Trigonal Zr3CrCo8 from first principles

The starting structure is that of Zr3MnCo8 (R3m), with Mn replaced by Cr.

VASP relaxed the atoms and the lattice in PBE, with PBE PAW potentials (Cr_pv, Co, Zr_sv), a 520 eV cutoff, Gaussian smearing of 0.1 eV and 7×7×7 k-points along the computed cell's own vectors. The spins are collinear and spin–orbit coupling is left out, so no moment has an orbital part. An atom's moment is the part within a sphere round it, so the atoms' moments needn't add up to the cell's. In a test, such moments on V to Ni lay typically 0.2 to 0.4 μB from measured ordered moments. In a test, a search of spin orders like the one below ended with antiparallel spins for three in four known antiferromagnets, and with parallel ones for seven in eight ferromagnets.

Computing times, on virtual CPUs of a shared Intel Xeon server
Method | k-points | Work | Runs | Total CPU time
PBE (VASP) | 7×7×7 | 1 cell of 12 atoms, relaxed | 6 | 62 h
A total includes any relaxation, mostly from another method's geometry, and further runs for band edges, spin states, other properties or references, whose cells and meshes can differ.

The PBE formation energy is against the pure elements, each relaxed by the same method, and has no fitted corrections. In a test on known compounds, such values lay typically 0.05 eV per atom from measured enthalpies, and over 0.18 in one case of ten. It doesn't show whether the crystal is stable against other compounds.

Net spin moment of the 12-atom cell: PBE gives 8.91 μB
Formation energy: PBE gives −0.215 eV/atom
Volume: PBE gives 13.35 Å³ per atom

In PBE the state given has parallel spins, and no gap or one of under 0.1 eV. Its spins started with sizes of 3 μB on Cr and 2.5 μB on Co. The crystal was first relaxed from a start with parallel spins, and one other pattern of signs was then tried at that geometry. The first state is the one given. The other had antiparallel spins that cancel, and lay 5 meV per atom of Co or Cr above it. So small a difference leaves the true order open. The relaxation kept the symmetry of the atoms and their starting spins. Any distortions of under 0.02 Å were then averaged out.

The crystal is trigonal (R3m). Its 12-atom cell in extended XYZ format, in Å:
12
Lattice="-4.8383 0 0 2.4191 -4.19 0 2.4191 1.3967 7.9008" pbc="T T T"
Cr 0 -2.793 4.869
Co -1.199 -0.692 6.418
Co -1.201 -3.487 2.487
Co 2.419 -2.805 6.418
Co 0 -1.406 2.487
Co 0 0 4.464
Co 0 -2.793 0.495
Co 1.199 -0.692 6.418
Co 1.201 -3.487 2.487
Zr -2.419 -1.397 1.018
Zr 0 -2.793 7.722
Zr 2.419 -1.397 4.096

Spin moments in μB, in the same order of atoms:
PBE: 2.96 0.61 0.97 0.61 0.97 1.08 0.60 0.61 0.97 −0.21 −0.10 −0.11